Computed properties of GeAsSe (C2/m)

The starting structure is a calculated one from the Alexandria database (agm003602465).

The geometry is from HSE06+D3 (VASP, 500 eV cutoff) under symmetry constraints. Values from r2SCAN+D3(BJ) (our DFT code) and the machine-learned potential PET-OMAD-S+D3(BJ) follow a separate relaxation.

Computing times, on virtual CPUs of a shared Intel Xeon server
Method | k-points | One run
HSE06+D3 (VASP) | 3×3×2 | not given
r2SCAN+D3(BJ) (our DFT code) | 6×6×4 | 1.7 min on 1 CPU
r2SCAN+D3(BJ)-ATM (our DFT code) | 6×6×4 | 52 s on 1 CPU
HISS (our DFT code) | 4×4×2 | 2.5 min on 1 CPU
PET-OMAD-S+D3(BJ) | n/a | under 1 s on 1 CPU
One run is the wall time to compute the 6-atom cell from scratch, at fixed geometry with those k-points, plus any analysis of its bands, orbitals and charges, which differs between methods. Semilocal runs correct the energies, forces and stresses of HSE06+D3 (VASP) for a coarse k-mesh, and a single run's time leaves them out.

HSE06+D3 (VASP): In tests on layered crystals, this functional mostly had a layer's own lattice within 1%, but put the layers 2 to 3% too far apart. The HSE06+D3 k-mesh is coarse, which can put its gap about 0.1 eV off.

data_GeAsSe
_symmetry_space_group_name_H-M 'C2/m'
_symmetry_Int_Tables_number 12
_cell_length_a 11.693
_cell_length_b 3.837
_cell_length_c 6.794
_cell_angle_alpha 90
_cell_angle_beta 94.46
_cell_angle_gamma 90
loop_
_atom_site_label
_atom_site_fract_x
_atom_site_fract_y
_atom_site_fract_z
Ge1 0.0484 0 0.2929
As1 0.5969 0 0.0857
Se1 0.1438 0 0.6141

Ge has 2 As at 2.47 and 2 Se at 2.37 to 2.38 Å.

At 0 K, rVV10 in our DFT code finds no imaginary vibration at the zone centre.

Property | Method and value
Band gap (eV) | HSE06+D3 gives 1.20, r2SCAN+D3(BJ) gives 0.68
Formation energy (eV/atom) | r2SCAN+D3(BJ) gives −0.141, PET-OMAD-S+D3(BJ) gives −0.089
Volume per atom (Å³) | HSE06+D3 gives 25.33, r2SCAN+D3(BJ) gives 24.87, PET-OMAD-S+D3(BJ) gives 22.13
Bulk modulus (GPa) | PET-OMAD-S+D3(BJ) gives 38
Harmonic-mean hole mass (m_e) | r2SCAN+D3(BJ) gives 0.42
Shear modulus (GPa) | PET-OMAD-S+D3(BJ) gives 21

In HSE06+D3 the valence edge is mainly Se p and As p. rVV10 in our DFT code disagrees on the band gap, giving 0.00 eV. OptB86b-vdW in the program VASP disagrees on the band gap, giving 0.35 eV.